Relaxed structures: PtAu

In PtAu, a fraction x of the Au atoms was replaced by Ag. Every composition used one cell of 12 atoms with 6 of these sites, and the atoms and the lattice relaxed.

Pt3Ag2Au (P4/mmm), relaxed in PBEsol (VASP):
{"group": "P4/mmm", "cell": {"a": 2.783, "c": 12.234}, "sites": [["Ag", "2g", 0, 0, 0.3262], ["Au", "1d", 0.5, 0.5, 0.5], ["Pt", "1a", 0, 0, 0], ["Pt", "2h", 0.5, 0.5, 0.1582]]}

PtAg (P4/mmm), relaxed in PBEsol (VASP):
{"group": "P4/mmm", "cell": {"a": 2.781, "c": 12.194}, "sites": [["Ag", "1d", 0.5, 0.5, 0.5], ["Ag", "2g", 0, 0, 0.3275], ["Pt", "1a", 0, 0, 0], ["Pt", "2h", 0.5, 0.5, 0.1592]]}
